Relaxed structures from a DFT study of interstitial vanadium (V, which isn't a vacancy) in Si (Fd-3m)

They can include metastable forms and reference structures, such as a clean host or a free molecule. Learned potentials proposed many of the starting structures, and made any amorphous part.

A periodic cell (Si54V, charge +3), relaxed in r2SCAN:
55
Lattice="8.1665 -8.1665 0 8.1665 0 8.1665 0 -8.1665 8.1665" pbc="T T T"
Si 7.471 -6.124 2.046
Si 4.76 -3.416 2.043
Si 1.993 -0.724 2.034
Si 6.124 -7.485 3.399
Si 3.404 -4.765 3.4
Si 8.843 -10.214 3.458
Si 4.764 -6.125 4.744
Si 7.473 -8.831 4.77
Si 10.179 -6.116 4.778
Si 2.057 -3.418 4.771
Si 7.474 -3.414 4.765
Si 4.771 -0.717 4.774
Si 8.846 -12.917 6.147
Si 6.14 -10.207 6.145
Si 11.554 -10.205 6.146
Si 3.413 -7.475 6.109
Si 8.852 -7.499 6.146
Si 6.114 -4.775 6.109
Si 7.493 -11.562 7.492
Si 10.196 -8.859 7.497
Si 4.761 -8.832 7.465
Si 2.059 -6.128 7.467
Si 7.47 -6.122 7.466
Si 12.925 -6.131 7.473
Si 4.767 -3.417 7.464
Si 10.141 -3.349 7.578
Si 7.543 -0.744 7.578
Si 6.127 -12.926 8.827
Si 11.551 -12.91 8.834
Si 6.145 -7.509 8.834
Si 11.561 -7.497 8.831
Si 8.866 -15.604 8.856
Si 3.447 -10.186 8.855
Si 8.844 -10.213 8.856
Si 14.248 -10.235 8.861
Si 8.823 -4.812 8.863
Si 4.763 -6.128 10.124
Si 10.204 -11.563 10.199
Si 7.493 -8.854 10.198
Si 12.934 -8.835 10.209
Si 10.223 -6.126 10.213
Si 7.519 -3.374 10.207
Si 11.577 -15.654 11.494
Si 14.279 -12.936 11.524
Si 6.138 -10.209 11.547
Si 11.552 -10.201 11.545
Si 8.848 -7.503 11.548
Si 8.851 -12.917 11.552
Si 12.917 -11.515 12.938
Si 10.22 -8.835 12.931
Si 7.533 -6.14 12.942
V 12.924 -14.296 12.977
Si 8.848 -10.208 14.246
Si 14.378 -15.727 14.298
Si 11.505 -12.831 14.299

A periodic cell (Si54V, charge +3, net moment 2 μB), relaxed in r2SCAN:
55
Lattice="8.1665 -8.1665 0 8.1665 0 8.1665 0 -8.1665 8.1665" pbc="T T T"
Si 7.479 -6.133 2.044
Si 4.756 -3.409 2.044
Si 2.001 -0.721 2.009
Si 8.847 -10.209 3.429
Si 6.122 -7.485 3.397
Si 3.404 -4.767 3.397
Si 7.479 -8.84 4.76
Si 4.763 -6.126 4.757
Si 10.162 -6.12 4.77
Si 2.049 -3.41 4.759
Si 7.477 -3.411 4.771
Si 4.769 -0.725 4.77
Si 8.855 -12.913 6.14
Si 6.143 -10.202 6.141
Si 11.55 -10.216 6.141
Si 3.41 -7.479 6.117
Si 8.838 -7.506 6.142
Si 6.117 -4.772 6.116
Si 7.497 -11.56 7.492
Si 10.194 -8.86 7.494
Si 4.762 -8.838 7.476
Si 2.052 -6.127 7.477
Si 7.475 -6.122 7.477
Si 12.93 -6.125 7.522
Si 4.766 -3.413 7.477
Si 10.157 -3.352 7.551
Si 7.537 -0.732 7.551
Si 8.857 -15.623 8.843
Si 6.141 -12.914 8.843
Si 11.555 -12.916 8.842
Si 3.432 -10.198 8.843
Si 14.26 -10.217 8.843
Si 6.139 -7.501 8.841
Si 11.551 -7.504 8.84
Si 8.838 -4.795 8.843
Si 8.844 -10.21 8.857
Si 10.204 -11.566 10.204
Si 7.489 -8.85 10.205
Si 12.936 -8.84 10.21
Si 4.764 -6.126 10.169
Si 10.216 -6.12 10.21
Si 7.528 -3.362 10.172
Si 11.525 -15.697 11.505
Si 8.837 -12.915 11.547
Si 14.337 -12.885 11.505
Si 6.141 -10.218 11.547
Si 11.553 -10.202 11.548
Si 8.855 -7.502 11.548
Si 12.925 -11.528 12.937
Si 10.218 -8.839 12.935
Si 7.529 -6.131 12.937
V 12.929 -14.293 12.971
Si 14.367 -15.729 14.326
Si 11.494 -12.854 14.326
Si 8.848 -10.207 14.254

A periodic cell (Si54V, charge +1, net moment 2 μB), relaxed in r2SCAN:
55
Lattice="8.1665 -8.1665 0 8.1665 0 8.1665 0 -8.1665 8.1665" pbc="T T T"
Si 7.482 -6.124 2.044
Si 4.764 -3.406 2.045
Si 2.007 -0.713 2.011
Si 8.841 -10.214 3.425
Si 6.124 -7.486 3.408
Si 3.402 -4.764 3.408
Si 7.485 -8.842 4.762
Si 4.762 -6.126 4.758
Si 10.205 -6.123 4.77
Si 2.046 -3.403 4.762
Si 7.483 -3.406 4.76
Si 4.766 -0.681 4.772
Si 8.847 -12.92 6.136
Si 6.134 -10.204 6.138
Si 11.564 -10.204 6.137
Si 3.403 -7.486 6.122
Si 8.851 -7.493 6.136
Si 6.122 -4.767 6.121
Si 7.487 -11.567 7.485
Si 10.202 -8.854 7.489
Si 4.762 -8.844 7.477
Si 2.045 -6.125 7.475
Si 7.483 -6.125 7.474
Si 12.927 -6.134 7.49
Si 4.766 -3.405 7.475
Si 10.169 -3.376 7.528
Si 7.52 -0.726 7.53
Si 8.849 -15.63 8.85
Si 6.129 -12.924 8.847
Si 11.556 -12.918 8.838
Si 6.136 -7.501 8.838
Si 11.559 -7.497 8.848
Si 3.423 -10.207 8.851
Si 8.844 -10.212 8.851
Si 14.27 -10.221 8.861
Si 8.836 -4.788 8.858
Si 4.756 -6.135 10.143
Si 10.207 -11.565 10.197
Si 7.488 -8.851 10.197
Si 12.931 -8.841 10.209
Si 10.213 -6.126 10.21
Si 7.498 -3.395 10.198
Si 11.54 -15.684 11.493
Si 14.298 -12.914 11.536
Si 8.854 -12.92 11.564
Si 6.133 -10.202 11.566
Si 11.554 -10.203 11.557
Si 8.847 -7.501 11.558
V 12.94 -14.284 12.917
Si 12.912 -11.516 12.932
Si 10.208 -8.845 12.927
Si 7.53 -6.148 12.937
Si 14.365 -15.7 14.341
Si 11.532 -12.854 14.333
Si 8.848 -10.212 14.277

A periodic cell (Si54V, charge +1, net moment 4 μB), relaxed in r2SCAN with forces of up to 0.13 eV/Å left:
55
Lattice="8.1665 -8.1665 0 8.1665 0 8.1665 0 -8.1665 8.1665" pbc="T T T"
Si 7.482 -6.129 2.04
Si 4.759 -3.405 2.039
Si 2.005 -0.716 1.996
Si 8.846 -10.21 3.42
Si 6.125 -7.489 3.404
Si 3.401 -4.762 3.406
Si 7.482 -8.845 4.76
Si 4.763 -6.126 4.751
Si 10.197 -6.117 4.772
Si 2.044 -3.407 4.762
Si 7.478 -3.411 4.752
Si 4.772 -0.693 4.772
Si 8.84 -12.922 6.139
Si 6.134 -10.216 6.137
Si 11.557 -10.201 6.138
Si 3.405 -7.483 6.118
Si 8.852 -7.497 6.137
Si 6.12 -4.768 6.117
Si 7.487 -11.568 7.496
Si 4.766 -8.838 7.469
Si 10.207 -8.846 7.498
Si 2.052 -6.124 7.47
Si 7.475 -6.128 7.469
Si 12.932 -6.123 7.496
Si 4.76 -3.413 7.469
Si 10.16 -3.357 7.518
Si 7.535 -0.728 7.518
Si 8.849 -15.625 8.842
Si 11.566 -12.929 8.848
Si 3.429 -10.205 8.84
Si 14.265 -10.213 8.838
Si 6.126 -7.489 8.848
Si 8.846 -4.795 8.84
Si 6.125 -12.929 8.85
Si 8.846 -10.208 8.855
Si 11.57 -7.487 8.851
Si 10.207 -11.571 10.196
Si 7.486 -8.845 10.196
Si 12.935 -8.847 10.206
Si 4.764 -6.124 10.194
Si 10.212 -6.123 10.208
Si 7.524 -3.368 10.158
Si 11.515 -15.707 11.519
Si 14.346 -12.876 11.516
Si 8.853 -12.927 11.56
Si 6.13 -10.202 11.558
Si 11.562 -10.216 11.558
Si 8.839 -7.49 11.561
Si 12.922 -11.559 12.937
Si 10.215 -8.841 12.918
Si 7.495 -6.132 12.939
V 12.931 -14.291 12.955
Si 8.846 -10.21 14.256
Si 14.35 -15.714 14.381
Si 11.512 -12.867 14.381

A periodic cell (Si54V, charge -1), relaxed in r2SCAN:
55
Lattice="8.1665 -8.1665 0 8.1665 0 8.1665 0 -8.1665 8.1665" pbc="T T T"
Si 7.489 -6.114 2.041
Si 4.776 -3.399 2.044
Si 2.04 -0.682 2.045
Si 8.842 -10.211 3.418
Si 6.125 -7.486 3.404
Si 3.403 -4.764 3.406
Si 10.199 -6.096 4.74
Si 7.489 -3.4 4.748
Si 4.787 -0.684 4.741
Si 7.484 -8.846 4.772
Si 4.764 -6.126 4.768
Si 2.041 -3.404 4.771
Si 8.832 -12.94 6.126
Si 6.114 -10.226 6.124
Si 11.579 -10.191 6.12
Si 3.397 -7.494 6.128
Si 8.864 -7.475 6.121
Si 6.13 -4.759 6.128
Si 7.485 -11.569 7.481
Si 4.771 -8.85 7.481
Si 10.215 -8.84 7.479
Si 2.041 -6.12 7.48
Si 7.486 -6.134 7.48
Si 12.941 -6.12 7.507
Si 4.754 -3.402 7.48
Si 10.194 -3.394 7.506
Si 7.496 -0.7 7.504
Si 6.128 -12.926 8.847
Si 8.849 -10.205 8.836
Si 11.571 -7.482 8.845
Si 8.85 -15.642 8.855
Si 11.564 -12.93 8.853
Si 3.415 -10.204 8.858
Si 14.274 -10.218 8.859
Si 6.127 -7.492 8.852
Si 8.837 -4.779 8.859
Si 10.203 -11.561 10.187
Si 7.493 -8.853 10.189
Si 12.919 -8.849 10.209
Si 4.763 -6.127 10.173
Si 10.204 -6.135 10.211
Si 7.477 -3.41 10.214
Si 11.557 -15.66 11.541
Si 14.296 -12.934 11.548
Si 8.857 -12.916 11.564
Si 6.137 -10.196 11.569
Si 11.559 -10.221 11.569
Si 8.836 -7.5 11.571
V 12.931 -14.289 12.911
Si 12.909 -11.564 12.915
Si 10.205 -8.853 12.916
Si 7.496 -6.147 12.917
Si 14.32 -15.681 14.339
Si 11.54 -12.901 14.335
Si 8.847 -10.213 14.282

A periodic cell (Si54V, charge -1, net moment 2 μB), relaxed in r2SCAN with forces of up to 0.12 eV/Å left:
55
Lattice="8.1665 -8.1665 0 8.1665 0 8.1665 0 -8.1665 8.1665" pbc="T T T"
Si 7.481 -6.114 2.031
Si 4.769 -3.408 2.028
Si 2.037 -0.678 2.036
Si 8.844 -10.211 3.41
Si 6.128 -7.488 3.399
Si 3.399 -4.763 3.4
Si 7.489 -3.403 4.745
Si 7.484 -8.846 4.765
Si 4.764 -6.125 4.753
Si 10.215 -6.09 4.772
Si 2.04 -3.406 4.765
Si 4.794 -0.693 4.769
Si 8.828 -12.935 6.126
Si 6.12 -10.221 6.131
Si 11.571 -10.197 6.128
Si 3.399 -7.488 6.124
Si 8.867 -7.484 6.123
Si 6.128 -4.764 6.123
Si 12.932 -6.12 7.408
Si 7.479 -11.575 7.485
Si 4.766 -8.843 7.478
Si 10.217 -8.842 7.486
Si 2.048 -6.115 7.476
Si 7.479 -6.138 7.475
Si 4.759 -3.409 7.476
Si 10.164 -3.368 7.529
Si 7.524 -0.714 7.528
Si 6.102 -12.949 8.822
Si 8.848 -10.209 8.843
Si 11.594 -7.465 8.822
Si 8.858 -15.626 8.862
Si 11.572 -12.929 8.858
Si 3.418 -10.199 8.861
Si 14.274 -10.221 8.858
Si 6.121 -7.49 8.858
Si 8.832 -4.792 8.861
Si 10.207 -11.564 10.192
Si 7.488 -8.854 10.19
Si 12.925 -8.843 10.195
Si 4.765 -6.125 10.181
Si 10.212 -6.136 10.199
Si 7.486 -3.409 10.198
Si 11.56 -15.677 11.554
Si 8.863 -12.925 11.567
Si 14.3 -12.912 11.558
Si 6.13 -10.203 11.562
Si 11.565 -10.216 11.567
Si 8.83 -7.494 11.567
V 12.934 -14.288 12.934
Si 12.905 -11.559 12.94
Si 10.204 -8.849 12.914
Si 7.484 -6.156 12.94
Si 8.844 -10.209 14.281
Si 14.357 -15.736 14.357
Si 11.502 -12.843 14.361

A periodic cell (Si54V, charge -1, net moment 4 μB), relaxed in r2SCAN with forces of up to 0.12 eV/Å left:
55
Lattice="8.1665 -8.1665 0 8.1665 0 8.1665 0 -8.1665 8.1665" pbc="T T T"
Si 7.486 -6.118 2.038
Si 4.775 -3.403 2.04
Si 2.015 -0.712 1.996
Si 8.846 -10.211 3.412
Si 6.125 -7.488 3.404
Si 3.401 -4.763 3.404
Si 10.223 -6.115 4.747
Si 4.775 -0.653 4.749
Si 7.484 -8.844 4.767
Si 4.763 -6.126 4.761
Si 2.047 -3.403 4.768
Si 7.486 -3.399 4.758
Si 8.832 -12.941 6.121
Si 6.115 -10.225 6.123
Si 11.583 -10.188 6.124
Si 3.399 -7.489 6.132
Si 8.861 -7.474 6.125
Si 6.128 -4.762 6.13
Si 7.48 -11.577 7.476
Si 4.769 -8.843 7.481
Si 10.208 -8.845 7.48
Si 2.044 -6.121 7.482
Si 7.484 -6.126 7.483
Si 12.927 -6.133 7.454
Si 4.76 -3.406 7.481
Si 10.186 -3.374 7.51
Si 7.516 -0.714 7.511
Si 6.113 -12.943 8.832
Si 8.843 -10.213 8.843
Si 11.572 -7.481 8.836
Si 8.842 -15.636 8.852
Si 11.569 -12.932 8.869
Si 3.425 -10.214 8.854
Si 14.272 -10.206 8.854
Si 6.124 -7.485 8.868
Si 8.852 -4.778 8.853
Si 10.202 -11.566 10.196
Si 7.489 -8.851 10.196
Si 12.919 -8.847 10.205
Si 4.759 -6.132 10.213
Si 10.209 -6.134 10.205
Si 7.508 -3.378 10.167
Si 11.498 -15.711 11.524
Si 14.347 -12.878 11.531
Si 8.857 -12.921 11.581
Si 6.131 -10.191 11.583
Si 11.557 -10.222 11.577
Si 8.838 -7.499 11.577
V 12.935 -14.288 12.929
Si 12.913 -11.573 12.909
Si 10.208 -8.851 12.925
Si 7.483 -6.144 12.907
Si 8.849 -10.212 14.285
Si 14.368 -15.712 14.374
Si 11.502 -12.865 14.367

A periodic cell (Si54V, net moment 1 μB), relaxed in r2SCAN:
55
Lattice="8.1665 -8.1665 0 8.1665 0 8.1665 0 -8.1665 8.1665" pbc="T T T"
Si 7.483 -6.113 2.042
Si 4.773 -3.405 2.042
Si 2.036 -0.683 2.049
Si 8.844 -10.211 3.422
Si 6.123 -7.483 3.402
Si 3.404 -4.768 3.401
Si 7.48 -8.845 4.763
Si 4.763 -6.125 4.762
Si 10.189 -6.086 4.764
Si 2.045 -3.408 4.763
Si 7.493 -3.398 4.759
Si 4.798 -0.705 4.76
Si 8.839 -12.934 6.124
Si 6.119 -10.215 6.126
Si 11.572 -10.204 6.124
Si 3.399 -7.489 6.125
Si 8.854 -7.484 6.122
Si 6.128 -4.762 6.124
Si 7.484 -11.571 7.474
Si 4.764 -8.848 7.478
Si 10.212 -8.844 7.473
Si 2.041 -6.123 7.477
Si 7.486 -6.128 7.476
Si 12.931 -6.122 7.452
Si 4.763 -3.403 7.477
Si 10.179 -3.374 7.542
Si 7.511 -0.709 7.542
Si 6.121 -12.931 8.833
Si 11.561 -12.921 8.841
Si 8.848 -10.208 8.833
Si 6.133 -7.497 8.841
Si 11.574 -7.485 8.834
Si 8.858 -15.632 8.867
Si 3.421 -10.195 8.869
Si 14.271 -10.223 8.868
Si 8.834 -4.785 8.866
Si 4.764 -6.126 10.143
Si 10.203 -11.561 10.186
Si 7.492 -8.855 10.186
Si 12.921 -8.846 10.209
Si 10.209 -6.136 10.208
Si 7.487 -3.406 10.213
Si 11.57 -15.659 11.541
Si 14.288 -12.929 11.546
Si 8.853 -12.909 11.563
Si 6.145 -10.206 11.563
Si 11.549 -10.213 11.566
Si 8.841 -7.508 11.565
V 12.933 -14.289 12.92
Si 12.899 -11.547 12.931
Si 10.201 -8.853 12.927
Si 7.507 -6.161 12.932
Si 14.358 -15.726 14.325
Si 11.501 -12.857 14.328
Si 8.845 -10.208 14.299

A periodic cell (Si54V, net moment 3 μB), relaxed in r2SCAN with forces of up to 0.15 eV/Å left:
55
Lattice="8.1665 -8.1665 0 8.1665 0 8.1665 0 -8.1665 8.1665" pbc="T T T"
Si 7.484 -6.119 2.037
Si 4.769 -3.404 2.036
Si 2.015 -0.709 1.997
Si 8.845 -10.211 3.414
Si 6.124 -7.486 3.4
Si 3.404 -4.764 3.401
Si 7.485 -8.84 4.76
Si 4.762 -6.127 4.756
Si 10.211 -6.114 4.763
Si 2.049 -3.404 4.761
Si 7.482 -3.404 4.753
Si 4.776 -0.669 4.766
Si 8.84 -12.928 6.127
Si 6.13 -10.212 6.129
Si 11.571 -10.196 6.131
Si 3.4 -7.487 6.124
Si 8.856 -7.486 6.131
Si 6.123 -4.766 6.123
Si 7.481 -11.575 7.482
Si 4.77 -8.837 7.476
Si 10.207 -8.847 7.488
Si 2.051 -6.118 7.477
Si 7.474 -6.131 7.477
Si 12.931 -6.132 7.451
Si 4.758 -3.413 7.476
Si 10.169 -3.379 7.523
Si 7.523 -0.727 7.525
Si 8.847 -15.625 8.846
Si 6.113 -12.941 8.832
Si 3.429 -10.21 8.843
Si 8.842 -10.213 8.843
Si 11.575 -7.479 8.834
Si 11.57 -12.934 8.864
Si 14.265 -10.219 8.854
Si 6.12 -7.486 8.864
Si 8.838 -4.794 8.856
Si 10.204 -11.566 10.19
Si 7.488 -8.851 10.191
Si 12.925 -8.842 10.199
Si 4.757 -6.134 10.214
Si 10.213 -6.132 10.204
Si 7.499 -3.392 10.183
Si 11.508 -15.706 11.542
Si 8.857 -12.919 11.569
Si 14.329 -12.887 11.564
Si 6.133 -10.196 11.569
Si 11.552 -10.209 11.558
Si 8.843 -7.503 11.562
V 12.942 -14.281 12.94
Si 12.903 -11.531 12.924
Si 10.207 -8.849 12.922
Si 7.513 -6.156 12.926
Si 8.848 -10.216 14.278
Si 14.375 -15.712 14.365
Si 11.518 -12.846 14.355

A periodic cell (Si54V, net moment 5 μB), relaxed in r2SCAN with forces of up to 0.11 eV/Å left:
55
Lattice="8.1665 -8.1665 0 8.1665 0 8.1665 0 -8.1665 8.1665" pbc="T T T"
Si 7.484 -6.126 2.037
Si 4.764 -3.403 2.039
Si 2.004 -0.721 1.99
Si 8.847 -10.209 3.419
Si 6.126 -7.489 3.405
Si 3.401 -4.761 3.406
Si 7.481 -8.846 4.766
Si 4.763 -6.126 4.756
Si 10.211 -6.126 4.757
Si 2.045 -3.406 4.768
Si 7.479 -3.407 4.756
Si 4.765 -0.672 4.759
Si 8.838 -12.932 6.134
Si 6.121 -10.221 6.132
Si 11.571 -10.196 6.133
Si 3.403 -7.485 6.125
Si 8.854 -7.486 6.132
Si 6.123 -4.767 6.125
Si 7.486 -11.569 7.488
Si 4.766 -8.841 7.478
Si 10.208 -8.846 7.488
Si 2.047 -6.125 7.479
Si 7.48 -6.127 7.48
Si 12.93 -6.125 7.482
Si 4.761 -3.41 7.479
Si 10.174 -3.364 7.502
Si 7.524 -0.72 7.501
Si 8.842 -15.638 8.843
Si 6.122 -12.933 8.843
Si 3.421 -10.212 8.845
Si 14.274 -10.204 8.843
Si 11.572 -7.484 8.844
Si 8.853 -4.779 8.842
Si 11.566 -12.93 8.861
Si 8.846 -10.208 8.853
Si 6.125 -7.488 8.86
Si 10.205 -11.569 10.206
Si 7.488 -8.847 10.205
Si 12.929 -8.847 10.206
Si 4.763 -6.125 10.208
Si 10.21 -6.124 10.205
Si 7.526 -3.361 10.154
Si 11.497 -15.719 11.508
Si 14.36 -12.866 11.507
Si 8.854 -12.932 11.572
Si 6.123 -10.197 11.573
Si 11.569 -10.221 11.573
Si 8.839 -7.485 11.573
V 12.93 -14.295 12.937
Si 12.929 -11.581 12.925
Si 10.215 -8.843 12.921
Si 7.481 -6.124 12.925
Si 8.847 -10.21 14.262
Si 14.354 -15.709 14.38
Si 11.503 -12.878 14.378

A periodic cell (Si54V, charge +2, net moment 3 μB), relaxed in r2SCAN:
55
Lattice="8.1665 -8.1665 0 8.1665 0 8.1665 0 -8.1665 8.1665" pbc="T T T"
Si 7.481 -6.13 2.046
Si 4.76 -3.407 2.046
Si 1.998 -0.725 1.99
Si 8.847 -10.208 3.428
Si 6.122 -7.484 3.407
Si 3.405 -4.767 3.407
Si 7.48 -8.843 4.755
Si 4.764 -6.125 4.755
Si 10.172 -6.129 4.767
Si 2.047 -3.409 4.755
Si 7.48 -3.409 4.764
Si 4.76 -0.715 4.766
Si 8.854 -12.913 6.144
Si 6.142 -10.202 6.145
Si 11.55 -10.217 6.145
Si 3.408 -7.482 6.119
Si 8.837 -7.506 6.146
Si 6.12 -4.768 6.119
Si 7.493 -11.563 7.492
Si 10.2 -8.855 7.492
Si 4.759 -8.84 7.474
Si 2.05 -6.13 7.474
Si 7.477 -6.12 7.475
Si 12.929 -6.127 7.528
Si 4.768 -3.411 7.475
Si 10.166 -3.36 7.524
Si 7.529 -0.723 7.524
Si 8.847 -15.625 8.844
Si 11.553 -12.916 8.843
Si 3.43 -10.209 8.845
Si 14.264 -10.208 8.844
Si 6.14 -7.502 8.843
Si 8.847 -4.792 8.844
Si 6.142 -12.914 8.858
Si 8.846 -10.209 8.855
Si 11.55 -7.505 8.86
Si 10.203 -11.566 10.201
Si 7.49 -8.852 10.202
Si 12.934 -8.844 10.212
Si 4.764 -6.125 10.167
Si 10.212 -6.12 10.213
Si 7.531 -3.358 10.155
Si 11.511 -15.71 11.503
Si 14.351 -12.871 11.502
Si 8.844 -12.918 11.558
Si 6.138 -10.211 11.559
Si 11.554 -10.207 11.558
Si 8.85 -7.502 11.558
V 12.93 -14.291 12.929
Si 12.933 -11.536 12.931
Si 10.214 -8.842 12.931
Si 7.521 -6.123 12.931
Si 14.348 -15.708 14.348
Si 11.514 -12.874 14.347
Si 8.847 -10.209 14.267

A periodic cell (Si128V, charge +1, net moment 4 μB), relaxed in r2SCAN:
129
Lattice="10.8887 -10.8887 0 10.8887 0 10.8887 0 -10.8887 10.8887" pbc="T T T"
Si 7.486 -6.13 2.05
Si 4.761 -3.402 2.047
Si 2.043 -0.687 2.044
Si 10.206 -8.848 2.05
Si 11.57 -12.931 3.406
Si 8.848 -10.209 3.411
Si 6.124 -7.485 3.412
Si 3.402 -4.764 3.405
Si 4.716 -0.729 4.719
Si 10.21 -11.572 4.767
Si 12.926 -8.851 4.771
Si 7.486 -8.847 4.768
Si 4.762 -6.121 4.767
Si 10.207 -6.127 4.764
Si 2.043 -3.404 4.762
Si 7.485 -3.408 4.769
Si 11.583 -15.641 6.138
Si 8.847 -12.928 6.129
Si 14.278 -12.942 6.138
Si 6.125 -10.209 6.126
Si 11.564 -10.209 6.129
Si 3.408 -7.486 6.129
Si 8.847 -7.485 6.126
Si 6.126 -4.767 6.129
Si 10.209 -14.287 7.487
Si 7.486 -11.567 7.488
Si 12.928 -11.566 7.488
Si 4.768 -8.847 7.488
Si 10.204 -8.848 7.489
Si 15.634 -8.85 7.487
Si 2.046 -6.128 7.488
Si 7.486 -6.128 7.488
Si 12.925 -6.127 7.49
Si 4.764 -3.408 7.487
Si 10.207 -3.409 7.489
Si 7.481 -0.704 7.487
Si 6.127 -12.927 8.848
Si 3.408 -10.206 8.849
Si 11.564 -7.487 8.849
Si 8.845 -4.768 8.848
Si 11.571 -18.369 8.858
Si 14.29 -15.653 8.852
Si 8.856 -15.649 8.858
Si 11.571 -12.929 8.851
Si 17.005 -12.935 8.859
Si 8.848 -10.211 8.85
Si 14.29 -10.213 8.859
Si 6.124 -7.484 8.851
Si 10.212 -17.009 10.214
Si 7.485 -14.287 10.212
Si 12.931 -14.291 10.21
Si 4.763 -11.572 10.21
Si 10.209 -11.571 10.211
Si 15.648 -11.573 10.213
Si 2.048 -8.848 10.211
Si 7.486 -8.847 10.206
Si 12.924 -8.845 10.211
Si 18.373 -8.846 10.227
Si 4.763 -6.124 10.211
Si 10.209 -6.123 10.211
Si 7.487 -3.409 10.212
Si 12.931 -3.403 10.213
Si 15.608 -6.078 10.26
Si 10.252 -0.727 10.258
Si 11.582 -21.086 11.585
Si 8.856 -18.368 11.571
Si 14.293 -18.371 11.574
Si 17.01 -15.654 11.574
Si 6.137 -15.64 11.588
Si 11.572 -15.649 11.573
Si 3.404 -12.931 11.571
Si 8.85 -12.929 11.574
Si 14.289 -12.932 11.574
Si 19.723 -12.942 11.588
Si 6.126 -10.208 11.565
Si 11.568 -10.212 11.573
Si 17.004 -10.214 11.571
Si 8.846 -7.486 11.566
Si 14.28 -7.497 11.586
Si 11.569 -4.763 11.57
Si 12.93 -17.013 12.933
Si 10.209 -14.292 12.934
Si 15.652 -14.291 12.934
Si 7.485 -11.566 12.929
Si 12.93 -11.57 12.934
Si 18.374 -11.564 12.938
Si 4.767 -8.85 12.928
Si 10.206 -8.844 12.928
Si 15.655 -8.846 12.94
Si 7.488 -6.128 12.929
Si 12.93 -6.12 12.933
Si 10.212 -3.405 12.935
Si 14.279 -21.085 14.282
Si 11.572 -18.373 14.295
Si 17.006 -18.367 14.293
Si 8.849 -15.652 14.294
Si 14.29 -15.651 14.292
Si 19.723 -15.642 14.285
Si 6.137 -12.941 14.283
Si 11.57 -12.931 14.293
Si 17.012 -12.931 14.294
Si 8.855 -10.214 14.293
Si 14.29 -10.21 14.295
Si 11.581 -7.497 14.282
Si 7.485 -8.847 15.635
Si 10.256 -6.077 15.609
Si 15.649 -17.011 15.652
Si 12.93 -14.292 15.654
Si 18.375 -14.287 15.659
Si 10.211 -11.572 15.653
Si 15.654 -11.568 15.653
Si 12.935 -8.845 15.659
Si 16.945 -21.165 16.946
Si 19.799 -18.305 16.946
Si 14.291 -18.368 17.009
Si 11.569 -15.654 17.01
Si 17.005 -15.653 17.009
Si 8.855 -12.932 17.009
Si 14.292 -12.93 17.01
Si 11.57 -10.215 17.009
V 18.372 -19.735 18.375
Si 18.376 -16.991 18.378
Si 15.655 -14.286 18.377
Si 12.937 -11.567 18.378
Si 10.226 -8.844 18.374
Si 14.282 -15.642 19.725
Si 11.58 -12.941 19.725
Si 19.798 -21.164 19.801
Si 16.945 -18.304 19.801
